Computed properties of LaAu2Hg2 (I4/mmm)

LaAu2Hg2 was derived from LaAu2Zn2 (I4/mmm) by replacing Zn by Hg.

We optimised the atoms and lattice with plane-wave r2SCAN in our DFT code, keeping the symmetry. For comparison we relaxed it with the hybrid HSE06 (our DFT code) and PBEsol (our DFT code).

Computing times, on virtual CPUs of a shared AMD EPYC server
Method | k-points | One run
r2SCAN (our DFT code) | 10×10×10 | 60 s on 1 CPU
PBEsol (our DFT code) | 10×10×10 | 42 s on 1 CPU
MS2 (VASP) | 10×10×10 | not given
HSE06 (our DFT code) | 8×8×8 | 40 s on 8 CPUs
One run is the wall time to compute the 5-atom cell from scratch, at fixed geometry with those k-points, plus any analysis of its bands, orbitals and charges, which differs between methods.

r2SCAN: This metal's shear constants change too much with the k-mesh or smearing to give. HSE06 tends to make a metal's bands too wide and its moments too large, so a GGA is often nearer to measurement. The density of states is a broadened average over interpolated bands, and can be 20% or more from the value at the Fermi level itself.

The crystal is tetragonal (I4/mmm). Its primitive cell in JSON:
{"lattice_angstrom": [[0.0, -4.2581, 0.0], [-4.2581, 0.0, 0.0], [2.1291, -2.1291, -6.6005]], "species": ["Hg", "Hg", "La", "Au", "Au"], "fractional": [[0.75, 0.75, 0.5], [0.25, 0.25, 0.5], [0.0, 0.0, 0.0], [0.3983, 0.6017, 0.2034], [0.6017, 0.3983, 0.7966]]}

At 0 K, PBEsol finds no imaginary vibration at the zone centre, though the machine-learned potential MACE-MPA-0 finds it unstable against strain.

Formation energy (eV/atom): r2SCAN gives −0.515, HSE06 gives −0.506, PBEsol gives −0.479
Volume per atom (Å³): r2SCAN gives 23.94, HSE06 gives 24.03, PBEsol gives 23.09
Bulk modulus (GPa): r2SCAN gives 83, HSE06 gives 79, PBEsol gives 91
Density of states at E_F (states/eV per atom): r2SCAN gives 0.48, HSE06 gives 0.41, PBEsol gives 0.49
Highest phonon at Γ (cm⁻¹): HSE06 gives 148, PBEsol gives 156

It has no band gap in r2SCAN. It has none in HSE06 either. GAM in the program VASP disagrees on the density of states at E_F, giving 1.13 states/eV per atom.